Computed properties of W3MoTe4Se4 (Pm)

This crystal was modelled from W3MoTe8 (Pm; itself made from WTe2 by substitution) by replacing 50% of the Te by Se in an ordered pattern.

Method
We optimised the atoms and lattice with plane-wave PBE+D3(BJ), keeping the symmetry. We then ran r2SCAN on the result.

Computing times, on virtual CPUs of a shared Intel Xeon (Granite Rapids) server
Method | k-points | One run
PBE+D3(BJ) | 5×10×3 | 3 min on 2 CPUs
r2SCAN | 5×10×3 | 5.8 min on 1 CPU
HSE06 | 3×5×2 | 2.1 min on 6 CPUs
One run is the wall time to compute the 12-atom cell from scratch, at fixed geometry with those k-points, plus any analysis of its bands, orbitals and charges, which differs between methods.

The density of states is a broadened average over interpolated bands, and can be 20% or more from the value at the Fermi level itself.

Structure
The crystal is monoclinic (Pm). Its primitive cell in extended XYZ format, in Å:
12
Lattice="-6.0897 0 -0.2205 0 3.3583 0 -0.4731 0 -13.1601" pbc="T T T"
Mo -0.387 1.679 -6.355
Se -1.261 1.679 -1.234
Se -1.933 1.679 -8.364
Se -5.829 1.679 -11.423
Se -4.143 1.679 -5.339
Te -4.95 0 -8.224
Te -4.25 0 -2.214
Te -1.115 0 -4.364
Te -2.745 0 -11.569
W -6.408 0 -13.21
W -3.68 1.679 -0.166
W -2.633 0 -6.63

Stability
Its PBE+D3(BJ) energy of mixing from W3MoTe8 and W3MoSe8 in the Pm structure is −10 meV/atom.

Properties
Formation energy (eV/atom): PBE+D3(BJ) gives −0.312
Volume per atom (Å³): PBE+D3(BJ) gives 22.40
Density of states within 0.4 eV of E_F (states/eV per atom): PBE+D3(BJ) gives 0.28, r2SCAN gives 0.23

It has no band gap in PBE+D3(BJ), and the states at the Fermi level are mainly W d and Te p.